Relaxed structures: CuI

Films of CuI with (110) faces were cut to different thicknesses. Each has the bulk's composition, and bare surfaces. The in-plane lattice was held at the bulk's, and all atoms relaxed.

CuI (F-43m), relaxed in PBEsol (GPAW):
{"group": "F-43m", "cell": {"a": 5.974}, "sites": [["Cu", "4c", 0.25, 0.25, 0.25], ["I", "4a", 0, 0, 0]]}

CuI (F-43m), relaxed in optB88-vdW (SIESTA):
{"group": "F-43m", "cell": {"a": 6.139}, "sites": [["Cu", "4d", 0.25, 0.25, 0.75], ["I", "4a", 0, 0, 0]]}

The (110) surface of CuI (F-43m), 6.3 Å film, relaxed in PBEsol (GPAW):
6
Lattice="5.9739 0 0 0 4.2242 0 0 0 17.2021" pbc="T T F"
I 3.07 2.112 6.264
Cu 3.99 0 7.343
I 0.26 0 8.601
Cu 2.049 2.112 8.601
Cu 3.99 0 9.86
I 3.07 2.112 10.938

The (110) surface of CuI (F-43m), 6.3 Å film, relaxed in optB88-vdW (SIESTA):
6
Lattice="6.1398 0 0 0 4.3415 0 0 0 17.2021" pbc="T T F"
I 3.131 2.171 6.162
Cu 4.078 0 7.327
I 0.277 0 8.601
Cu 2.189 2.171 8.601
Cu 4.078 0 9.875
I 3.131 2.171 11.04

The (110) surface of CuI (F-43m), 10.5 Å film, relaxed in PBEsol (GPAW):
10
Lattice="5.9739 0 0 0 4.2242 0 0 0 21.4042" pbc="T T F"
I 3.015 2.112 6.316
Cu 3.985 0 7.28
Cu 1.701 2.112 8.513
I 0.15 0 8.613
Cu 4.592 0 10.702
I 3.094 2.112 10.702
I 0.15 0 12.791
Cu 1.701 2.112 12.891
Cu 3.985 0 14.124
I 3.015 2.112 15.089

The (110) surface of CuI (F-43m), 10.5 Å film, relaxed in optB88-vdW (SIESTA):
10
Lattice="6.1398 0 0 0 4.3415 0 0 0 21.4042" pbc="T T F"
I 3.105 2.171 6.172
Cu 4.016 0 7.295
Cu 1.776 2.171 8.44
I 0.171 0 8.546
Cu 4.759 0 10.702
I 3.2 2.171 10.702
I 0.171 0 12.858
Cu 1.776 2.171 12.964
Cu 4.016 0 14.109
I 3.105 2.171 15.232

The (110) surface of CuI (F-43m), 14.7 Å film, relaxed in PBEsol (GPAW):
14
Lattice="5.9739 0 0 0 4.2242 0 0 0 25.6062" pbc="T T F"
I 3.007 2.112 6.307
Cu 3.939 0 7.317
Cu 1.692 2.112 8.497
I 0.137 0 8.607
Cu 4.549 0 10.654
I 3.056 2.112 10.699
I 0.049 0 12.803
Cu 1.54 2.112 12.803
I 3.056 2.112 14.907
Cu 4.549 0 14.953
I 0.137 0 17
Cu 1.692 2.112 17.109
Cu 3.939 0 18.289
I 3.007 2.112 19.3

The (110) surface of CuI (F-43m), 18.9 Å film, relaxed in PBEsol (GPAW):
18
Lattice="5.9739 0 0 0 4.2242 0 0 0 29.8083" pbc="T T F"
I 2.992 2.112 6.294
Cu 3.935 0 7.292
Cu 1.677 2.112 8.485
I 0.123 0 8.597
Cu 4.537 0 10.646
I 3.044 2.112 10.685
I 0.04 0 12.792
Cu 1.532 2.112 12.79
Cu 4.522 0 14.904
I 3.027 2.112 14.904
I 0.04 0 17.016
Cu 1.532 2.112 17.019
I 3.044 2.112 19.123
Cu 4.537 0 19.162
I 0.123 0 21.211
Cu 1.677 2.112 21.323
Cu 3.935 0 22.516
I 2.992 2.112 23.514
